Relaxed structures: InAl2P2As

In InAl2P2As, every As atom was replaced by N or Sb. Each began in the structure of InAl2P2As, and the atoms and the lattice relaxed within its symmetry.

InAl2P2As (P3m1), relaxed in LDA (GPAW):
{"group": "P3m1", "cell": {"a": 3.973, "c": 9.783}, "sites": [["Al", "1a", 0, 0, 0.3461], ["Al", "1c", "2/3", "1/3", 0.6609], ["As", "1a", 0, 0, 0.0986], ["In", "1b", "1/3", "2/3", 0.991], ["P", "1b", "1/3", "2/3", 0.7338], ["P", "1c", "2/3", "1/3", 0.4195]]}

InAl2P2N (P3m1), relaxed in PBEsol (VASP):
{"group": "P3m1", "cell": {"a": 3.751, "c": 9.137}, "sites": [["Al", "1a", 0, 0, 0.3058], ["Al", "1c", "2/3", "1/3", 0.6596], ["In", "1b", "1/3", "2/3", 0.0298], ["N", "1a", 0, 0, 0.1005], ["P", "1b", "1/3", "2/3", 0.7526], ["P", "1c", "2/3", "1/3", 0.4018]]}

InAl2P2N (P3m1), relaxed in LDA (GPAW):
{"group": "P3m1", "cell": {"a": 3.718, "c": 9.071}, "sites": [["Al", "1a", 0, 0, 0.3054], ["Al", "1c", "2/3", "1/3", 0.6598], ["In", "1b", "1/3", "2/3", 0.0298], ["N", "1a", 0, 0, 0.0997], ["P", "1b", "1/3", "2/3", 0.7534], ["P", "1c", "2/3", "1/3", 0.4018]]}

InAl2P2Sb (P3m1), relaxed in LDA (GPAW):
{"group": "P3m1", "cell": {"a": 4.044, "c": 10.12}, "sites": [["Al", "1a", 0, 0, 0.3608], ["Al", "1c", "2/3", "1/3", 0.6604], ["In", "1b", "1/3", "2/3", 0.9738], ["P", "1b", "1/3", "2/3", 0.7266], ["P", "1c", "2/3", "1/3", 0.4269], ["Sb", "1a", 0, 0, 0.1016]]}

InAl2P2Sb (P3m1), held on the lattice of InAl2P2As, relaxed in PBEsol (VASP):
{"group": "P3m1", "cell": {"a": 4.003, "c": 9.865}, "sites": [["Al", "1a", 0, 0, 0.3671], ["Al", "1c", "2/3", "1/3", 0.661], ["In", "1b", "1/3", "2/3", 0.9707], ["P", "1b", "1/3", "2/3", 0.7213], ["P", "1c", "2/3", "1/3", 0.4252], ["Sb", "1a", 0, 0, 0.1047]]}

InAl2P2Sb (P3m1), held on the lattice of InAl2P2As, relaxed in LDA (GPAW):
{"group": "P3m1", "cell": {"a": 3.974, "c": 9.779}, "sites": [["Al", "1a", 0, 0, 0.3654], ["Al", "1c", "2/3", "1/3", 0.6614], ["In", "1b", "1/3", "2/3", 0.9719], ["P", "1b", "1/3", "2/3", 0.7225], ["P", "1c", "2/3", "1/3", 0.425], ["Sb", "1a", 0, 0, 0.1038]]}
